AlInSe2 (Pmmm)

AlInSe2 was derived from InSe (Fm-3m) by making a 3 + 3 superlattice of In and Al (110) planes.

The geometry is from r2SCAN (our DFT code, 500 eV cutoff) under symmetry constraints. Values from PBEsol (our DFT code), the machine-learned potential MACE-MPA-0 and MS-B86bl (VASP) follow a separate relaxation.

Computing times, on virtual CPUs of a shared AMD EPYC server
Method | k-points | One run
r2SCAN (our DFT code) | 8×5×3 | 77 s on 1 CPU
r2SCAN (VASP) | 8×5×3 | not given
PBEsol (our DFT code) | 8×5×3 | 41 s on 1 CPU
MS-B86bl (VASP) | 8×5×3 | not given
HSE06 (our DFT code) | 8×5×3 | 57 s on 8 CPUs
MACE-MPA-0 | n/a | under 1 s on 1 CPU
One run is the wall time to compute the 12-atom cell from scratch, at fixed geometry with those k-points, plus any analysis of its bands, orbitals and charges, which differs between methods.

An atom moved by 0.8 Å as the cell relaxed, so its bonds may not be those that it was built with. The cell's proportions changed by 22% as it relaxed. A machine-learned potential finds that this structure, once disturbed, distorts and gains at least 54 meV per atom. MS-B86bl is a meta-GGA “made simple”, meant for molecules on metals. The density of states is a broadened average over interpolated bands, and can be 20% or more from the value at the Fermi level itself.

The crystal is orthorhombic (Pmmm). Its primitive cell in POSCAR format:
AlInSe2
1.0
3.6563 0 0
0 5.6847 0
0 0 13.8497
Se Al In
6 3 3
Direct
0 0.5 0.0426
0 0.5 0.2907
0 0.5 0.6667
0.5 0 0.1667
0.5 0 0.4297
0.5 0 0.9036
0 0 0.021
0 0 0.3124
0.5 0.5 0.1667
0 0 0.6667
0.5 0.5 0.501
0.5 0.5 0.8324

At 0 K, r2SCAN finds a vibration that is very soft or unstable.

Property | Method and value
Formation energy (eV/atom) | r2SCAN gives −0.574, PBEsol gives −0.495, MACE-MPA-0 gives −0.511, MS-B86bl gives −0.437
Volume per atom (Å³) | r2SCAN gives 23.99, PBEsol gives 22.94, MACE-MPA-0 gives 24.19, MS-B86bl gives 24.31
Density of states within 0.4 eV of E_F (states/eV per atom) | r2SCAN gives 0.24, PBEsol gives 0.30, MS-B86bl gives 0.26

It has no band gap in r2SCAN. It has none in HSE06 either.